Relaxed structures: ScIn2Al2N5

The Sc and In atoms of ScIn2Al2N5 were arranged in different patterns on the sites that they share. All patterns used one cell of 20 atoms with 6 of these sites, and the atoms and the lattice relaxed.

ScIn2Al2N5 (R3m), R3m order with 20% unlike pairs, relaxed in r2SCAN (VASP):
{"group": "R3m", "cell": {"a": 3.332, "c": 41.464}, "sites": [["Al", "3a", 0, 0, 0.6022], ["Al", "3a", 0, 0, 0.9952], ["In", "3a", 0, 0, 0.3946], ["In", "3a", 0, 0, 0.8004], ["N", "3a", 0, 0, 0.1549], ["N", "3a", 0, 0, 0.3419], ["N", "3a", 0, 0, 0.557], ["N", "3a", 0, 0, 0.7488], ["N", "3a", 0, 0, 0.9498], ["Sc", "3a", 0, 0, 0.2053]]}

ScIn2Al2N5 (R3m), R3m order with 20% unlike pairs, relaxed in PBEsol (Quantum ESPRESSO):
{"group": "R3m", "cell": {"a": 3.323, "c": 41.281}, "sites": [["Al", "3a", 0, 0, 0.0046], ["Al", "3a", 0, 0, 0.3979], ["In", "3a", 0, 0, 0.1995], ["In", "3a", 0, 0, 0.6052], ["N", "3a", 0, 0, 0.0504], ["N", "3a", 0, 0, 0.2511], ["N", "3a", 0, 0, 0.4435], ["N", "3a", 0, 0, 0.6579], ["N", "3a", 0, 0, 0.8451], ["Sc", "3a", 0, 0, 0.7949]]}

ScIn2Al2N5 (R3m), R3m order with 40% unlike pairs, relaxed in r2SCAN (VASP):
{"group": "R3m", "cell": {"a": 3.334, "c": 41.341}, "sites": [["Al", "3a", 0, 0, 0.0044], ["Al", "3a", 0, 0, 0.3971], ["In", "3a", 0, 0, 0.6047], ["In", "3a", 0, 0, 0.7961], ["N", "3a", 0, 0, 0.05], ["N", "3a", 0, 0, 0.2502], ["N", "3a", 0, 0, 0.4421], ["N", "3a", 0, 0, 0.6577], ["N", "3a", 0, 0, 0.8482], ["Sc", "3a", 0, 0, 0.1995]]}

ScIn2Al2N5 (R3m), R3m order with 40% unlike pairs, relaxed in PBEsol (Quantum ESPRESSO):
{"group": "R3m", "cell": {"a": 3.326, "c": 41.144}, "sites": [["Al", "3a", 0, 0, 0.004], ["Al", "3a", 0, 0, 0.3972], ["In", "3a", 0, 0, 0.6044], ["In", "3a", 0, 0, 0.7965], ["N", "3a", 0, 0, 0.05], ["N", "3a", 0, 0, 0.25], ["N", "3a", 0, 0, 0.4425], ["N", "3a", 0, 0, 0.6573], ["N", "3a", 0, 0, 0.8486], ["Sc", "3a", 0, 0, 0.1995]]}

ScIn2Al2N5 (R3m), R3m order with 30% unlike pairs, relaxed in r2SCAN (VASP):
{"group": "R3m", "cell": {"a": 3.337, "c": 82.637}, "sites": [["Al", "3a", 0, 0, 0.002], ["Al", "3a", 0, 0, 0.1984], ["Al", "3a", 0, 0, 0.502], ["Al", "3a", 0, 0, 0.6984], ["In", "3a", 0, 0, 0.1008], ["In", "3a", 0, 0, 0.3022], ["In", "3a", 0, 0, 0.3978], ["In", "3a", 0, 0, 0.8979], ["N", "3a", 0, 0, 0.0249], ["N", "3a", 0, 0, 0.127], ["N", "3a", 0, 0, 0.2209], ["N", "3a", 0, 0, 0.3287], ["N", "3a", 0, 0, 0.4238], ["N", "3a", 0, 0, 0.5249], ["N", "3a", 0, 0, 0.625], ["N", "3a", 0, 0, 0.7209], ["N", "3a", 0, 0, 0.8283], ["N", "3a", 0, 0, 0.924], ["Sc", "3a", 0, 0, 0.5996], ["Sc", "3a", 0, 0, 0.8026]]}

ScIn2Al2N5 (R3m), R3m order with 30% unlike pairs, relaxed in PBEsol (Quantum ESPRESSO):
{"group": "R3m", "cell": {"a": 3.328, "c": 82.237}, "sites": [["Al", "3a", 0, 0, 0.0018], ["Al", "3a", 0, 0, 0.1984], ["Al", "3a", 0, 0, 0.5018], ["Al", "3a", 0, 0, 0.6984], ["In", "3a", 0, 0, 0.1009], ["In", "3a", 0, 0, 0.302], ["In", "3a", 0, 0, 0.398], ["In", "3a", 0, 0, 0.898], ["N", "3a", 0, 0, 0.0249], ["N", "3a", 0, 0, 0.1271], ["N", "3a", 0, 0, 0.2211], ["N", "3a", 0, 0, 0.3285], ["N", "3a", 0, 0, 0.4239], ["N", "3a", 0, 0, 0.5249], ["N", "3a", 0, 0, 0.6248], ["N", "3a", 0, 0, 0.7211], ["N", "3a", 0, 0, 0.8281], ["N", "3a", 0, 0, 0.9241], ["Sc", "3a", 0, 0, 0.5996], ["Sc", "3a", 0, 0, 0.8025]]}

ScIn2Al2N5 (R3m), R3m order with 10% unlike pairs, relaxed in r2SCAN (VASP):
{"group": "R3m", "cell": {"a": 3.335, "c": 82.736}, "sites": [["Al", "3a", 0, 0, 0.3023], ["Al", "3a", 0, 0, 0.4972], ["Al", "3a", 0, 0, 0.8009], ["Al", "3a", 0, 0, 0.9987], ["In", "3a", 0, 0, 0.1014], ["In", "3a", 0, 0, 0.197], ["In", "3a", 0, 0, 0.6029], ["In", "3a", 0, 0, 0.9], ["N", "3a", 0, 0, 0.0754], ["N", "3a", 0, 0, 0.1705], ["N", "3a", 0, 0, 0.2798], ["N", "3a", 0, 0, 0.3741], ["N", "3a", 0, 0, 0.4744], ["N", "3a", 0, 0, 0.577], ["N", "3a", 0, 0, 0.6724], ["N", "3a", 0, 0, 0.7784], ["N", "3a", 0, 0, 0.874], ["N", "3a", 0, 0, 0.9759], ["Sc", "3a", 0, 0, 0.3996], ["Sc", "3a", 0, 0, 0.6981]]}

ScIn2Al2N5 (R3m), R3m order with 10% unlike pairs, relaxed in PBEsol (Quantum ESPRESSO):
{"group": "R3m", "cell": {"a": 3.326, "c": 82.353}, "sites": [["Al", "3a", 0, 0, 0.3024], ["Al", "3a", 0, 0, 0.4973], ["Al", "3a", 0, 0, 0.8007], ["Al", "3a", 0, 0, 0.999], ["In", "3a", 0, 0, 0.1011], ["In", "3a", 0, 0, 0.1971], ["In", "3a", 0, 0, 0.6029], ["In", "3a", 0, 0, 0.9], ["N", "3a", 0, 0, 0.0751], ["N", "3a", 0, 0, 0.1706], ["N", "3a", 0, 0, 0.2798], ["N", "3a", 0, 0, 0.3741], ["N", "3a", 0, 0, 0.4743], ["N", "3a", 0, 0, 0.577], ["N", "3a", 0, 0, 0.6727], ["N", "3a", 0, 0, 0.7781], ["N", "3a", 0, 0, 0.8741], ["N", "3a", 0, 0, 0.976], ["Sc", "3a", 0, 0, 0.3995], ["Sc", "3a", 0, 0, 0.6983]]}
